Crystal record: Ba2Mg2AgAu3Zn2 (C2)

This crystal was modelled from SrMgAg2Zn (Imm2) by replacing 75% of the Ag by Au in an ordered pattern, then replacing Sr by Ba.

We optimised the atoms and lattice with plane-wave r2SCAN in VASP, keeping the symmetry. For comparison we relaxed it with PBEsol (VASP) and the machine-learned potential MACE-MPA-0.

Computing times, on virtual CPUs of a shared Intel Xeon server
Method | k-points | One run
r2SCAN (VASP) | 6×6×6 | not given
r2SCAN (GPAW) | 6×6×6 | 13 min on 8 CPUs
PBEsol (VASP) | 6×6×6 | not given
v2-sregTM (VASP) | 6×6×6 | not given
MACE-MPA-0 | n/a | under 1 s on 1 CPU
One run is the wall time to compute the 10-atom cell from scratch, at fixed geometry with those k-points, plus any analysis of its bands, orbitals and charges, which differs between methods.

The density of states is a broadened average over interpolated bands, and can be 20% or more from the value at the Fermi level itself.

Property | r2SCAN | PBEsol | MACE-MPA-0
Formation energy (eV/atom) | −0.459 | −0.418 | −0.437
Volume per atom (Å³) | 23.92 | 23.03 | 24.59
Bulk modulus (GPa) | n/a | n/a | 43
Density of states at E_F (states/eV per atom) | 0.42 | 0.44 | n/a

It has no band gap in r2SCAN.

At 0 K, MACE-MPA-0 finds no imaginary vibration in a supercell of 80 atoms.

The crystal is monoclinic, C2 (No. 5), with a = 6.222 Å, b = 12.385 Å, c = 6.220 Å, β = 93.4°. Its sites are Mg 2b (0, 0.4965, 1/2), 2a (0, 0.9963, 0); Zn 4c (0.248, 0.1330, 0.749); Ba 4c (0.252, 0.2522, 1/4); Au 4c (0.248, 0.3528, 0.751), 2b (0, 0.0088, 1/2); Ag 2a (0, 0.5042, 0).